CoNiZnSi (F-43m)

This crystal was built from CoNiZnGe (I-4m2) by replacing Ge by Si.

We optimised the atoms and lattice with plane-wave PBEsol in our DFT code, keeping the symmetry. We then ran MVS (VASP) on the result. For comparison we relaxed it with the hybrid HSE06 (our DFT code) and r2SCAN (VASP).

Computing times, on virtual CPUs of a shared AMD EPYC server
Method | k-points | One run
PBEsol (our DFT code) | 13×13×13 | 26 s on 1 CPU
MVS (VASP) | 13×13×13 | not given
r2SCAN (VASP) | 13×13×13 | not given
HSE06 (our DFT code) | 11×11×11 | 53 s on 8 CPUs
HSE12s (our DFT code) | 11×11×11 | 44 s on 8 CPUs
One run is the wall time to compute the 4-atom cell from scratch, at fixed geometry with those k-points, plus any analysis of its bands, orbitals and charges, which differs between methods.

The Fermi velocity is from interpolated bands, which at times puts it 10 to 20% too low. HSE06 tends to make a metal's bands too wide and its moments too large, so a GGA is often nearer to measurement. MVS is the meta-GGA “made very simple”, a forerunner of SCAN. The density of states is a broadened average over interpolated bands, and can be 20% or more from the value at the Fermi level itself. The spins were started parallel, and another order may lie lower.

The crystal is cubic (F-43m). Its primitive cell in extended XYZ format, in Å:
4
Lattice="-1.9764 1.9764 2.795 1.9764 -1.9764 2.795 1.9764 1.9764 -2.795" pbc="T T T"
Co 0 0 0
Ni 0 0 2.795
Zn 1.976 0 1.398
Si 0 1.976 1.398

Formation energy (eV/atom): PBEsol gives −0.390
Spin moment per atom (μB): PBEsol gives 0.07, HSE06 gives 0.39, MVS gives 0.29, r2SCAN gives 0.34
Volume per atom (Å³): PBEsol gives 10.92
Density of states at E_F (states/eV per atom): PBEsol gives 0.75, HSE06 gives 0.19, MVS gives 0.43, r2SCAN gives 0.24
Highest phonon at Γ (cm⁻¹): PBEsol gives 293
Mean Fermi velocity (10⁵ m/s): PBEsol gives 3.7, MVS gives 5.0, r2SCAN gives 8.2

It has no band gap in PBEsol, and the states at the Fermi level are mainly Co d and Ni d. It has none in HSE06 or HSE12s either. With 17×17×17 k-points in place of 13×13×13, PBEsol gives a spin moment per atom of 0.10 μB. The machine-learned potential MACE-MPA-0 has no result, as it relaxes the parent to another structure.

At 0 K, PBEsol finds almost no stiffness against one strain, though HSE06 finds no imaginary vibration at the zone centre.